YO3 (Cmcm)

YO3 was built from LaO3 (P21/m) by replacing La by Y.

Method
The geometry is from r2SCAN (our DFT code, 500 eV cutoff) under symmetry constraints. Values from the machine-learned potential MACE-MPA-0, mBEEF (VASP) and the hybrid HSE06 (our DFT code) follow a separate relaxation.

Computing times, on virtual CPUs of a shared AMD EPYC server
Method | k-points | One run
r2SCAN (our DFT code) | 9×9×9 | 41 s on 1 CPU
mBEEF (VASP) | 9×9×9 | not given
HSE06 (our DFT code) | 7×7×7 | 63 s on 4 CPUs
MACE-MPA-0 | n/a | under 1 s on 1 CPU
One run is the wall time to compute the 8-atom cell from scratch, at fixed geometry with those k-points, plus any analysis of its bands, orbitals and charges, which differs between methods.

mBEEF is a meta-GGA that was fitted to molecules, solids and adsorption together. The density of states is a broadened average over interpolated bands, and can be 20% or more from the value at the Fermi level itself. A review of the runs doubts the highest phonon at Γ, band gap, density of states, formation energy and volume per atom from r2SCAN (our DFT code), r2SCAN (our DFT code, second run), mBEEF (VASP) and HSE06 (our DFT code), as a missing or small moment may come from starting with too little spin, or none.

Structure
The crystal is orthorhombic, Cmcm (No. 63), with a = 3.883 Å, b = 11.586 Å, c = 4.059 Å. Its sites are O 8g (0.169, 0.4614, 1/4), 4c (0, 0.7428, 1/4); Y 4c (0, 0.1563, 1/4).

Stability
At 0 K, r2SCAN finds it unstable, with imaginary vibration at the zone centre (down to 36i cm⁻¹).

Properties
Method | Formation energy (eV/atom) | Volume per atom (Å³) | Density of states at E_F (states/eV per atom) | Highest phonon at Γ (cm⁻¹)
r2SCAN | −2.278 | 11.41 | 0.12 | 1244
MACE-MPA-0 | −2.241 | 11.88 | n/a | 1062
mBEEF | −2.321 | 11.68 | 0.12 | n/a
HSE06 | −2.056 | 11.47 | n/a | n/a

It has no band gap in r2SCAN, and the states at the Fermi level are mainly O p.